Relaxed structures: Ni2GeSi

Biaxial strain was applied to Ni2GeSi in the (001) plane. Positive strain is tensile. Indices refer to the conventional cell of the ordered crystal (Pmm2). On the tetragonal axes of the simpler crystal in which Si and Ge aren't told apart, (001) is of the type {001}. The atoms and the rest of the lattice relaxed, so that the only stress is the imposed one.

Ni2GeSi (Pmm2), -1% biaxial strain in the (001) plane, relaxed in PBEsol (VASP):
{"group": "Pmm2", "cell": {"a": 3.129, "b": 3.181, "c": 4.785}, "sites": [["Ge", "1a", 0, 0, 0.8404], ["Ni", "1a", 0, 0, 0.3408], ["Ni", "1d", 0.5, 0.5, 0.6521], ["Si", "1d", 0.5, 0.5, 0.1667]]}

Ni2GeSi (Pmm2), +1% biaxial strain in the (001) plane, relaxed in PBEsol (VASP):
{"group": "Pmm2", "cell": {"a": 3.192, "b": 3.245, "c": 4.723}, "sites": [["Ge", "1a", 0, 0, 0.84], ["Ni", "1a", 0, 0, 0.3412], ["Ni", "1d", 0.5, 0.5, 0.6531], ["Si", "1d", 0.5, 0.5, 0.1658]]}

Ni2GeSi (Pmm2), +2% biaxial strain in the (001) plane, relaxed in PBEsol (VASP):
{"group": "Pmm2", "cell": {"a": 3.224, "b": 3.277, "c": 4.689}, "sites": [["Ge", "1a", 0, 0, 0.8401], ["Ni", "1a", 0, 0, 0.3416], ["Ni", "1d", 0.5, 0.5, 0.6533], ["Si", "1d", 0.5, 0.5, 0.165]]}

Ni2GeSi (Pmm2), +2% biaxial strain in the (001) plane, other dimensions held, relaxed in PBEsol (VASP):
{"group": "Pmm2", "cell": {"a": 3.224, "b": 3.277, "c": 4.754}, "sites": [["Ge", "1a", 0, 0, 0.839], ["Ni", "1a", 0, 0, 0.3401], ["Ni", "1d", 0.5, 0.5, 0.6541], ["Si", "1d", 0.5, 0.5, 0.1668]]}
